Cubic Cu3Se2Cl2 from first principles

Cu3Se2Cl2 was modelled from Hg3Se2Cl2 (I213) by replacing Hg by Cu.

How was it computed?
Structure relaxed by PBEsol in the program VASP. Relaxed separately: the machine-learned potential PET-OMat-S.

Computing times, on virtual CPUs of a shared Intel Xeon server
Method | k-points | One run
PBEsol (VASP) | 5×5×5 | 3.7 min on 1 CPU
PET-OMat-S | n/a | under 1 s on 1 CPU
One run is the wall time to compute the 14-atom cell from scratch, at fixed geometry with those k-points, plus any analysis of its bands, orbitals and charges, which differs between methods.

The density of states is a broadened average over interpolated bands, and can be 20% or more from the value at the Fermi level itself.

What does the calculation predict?
Property | PBEsol | PET-OMat-S
Formation energy (eV/atom) | −0.169 | −0.251
Volume per atom (Å³) | 21.50 | 22.72
Bulk modulus (GPa) | 51 | 47
Density of states within 0.4 eV of E_F (states/eV per atom) | 0.83 | n/a
Shear modulus (GPa) | 9 | 5
Debye temperature from elasticity (K) | 170 | 133
Highest phonon at Γ (cm⁻¹) | 266 | 252

It has no band gap in PBEsol, and the states at the Fermi level are mainly Cu d and Se p.

What is known of its stability?
At 0 K, PBEsol finds no imaginary vibration at the zone centre.

Where are the atoms?
The crystal is cubic (I213). Its primitive cell in POSCAR format:
Cu3Se2Cl2
1.0
-4.2217 4.2217 4.2217
4.2217 -4.2217 4.2217
4.2217 4.2217 -4.2217
Cl Se Cu
4 4 6
Direct
0.9445 0.5 0
0.5555 0.5555 0.5555
0 0.9445 0.5
0.5 0 0.9445
0.4507 0.5 0
0.0493 0.0493 0.0493
0 0.4507 0.5
0.5 0 0.4507
0.3717 0.6217 0.75
0.1283 0.8783 0.25
0.6217 0.75 0.3717
0.8783 0.25 0.1283
0.25 0.1283 0.8783
0.75 0.3717 0.6217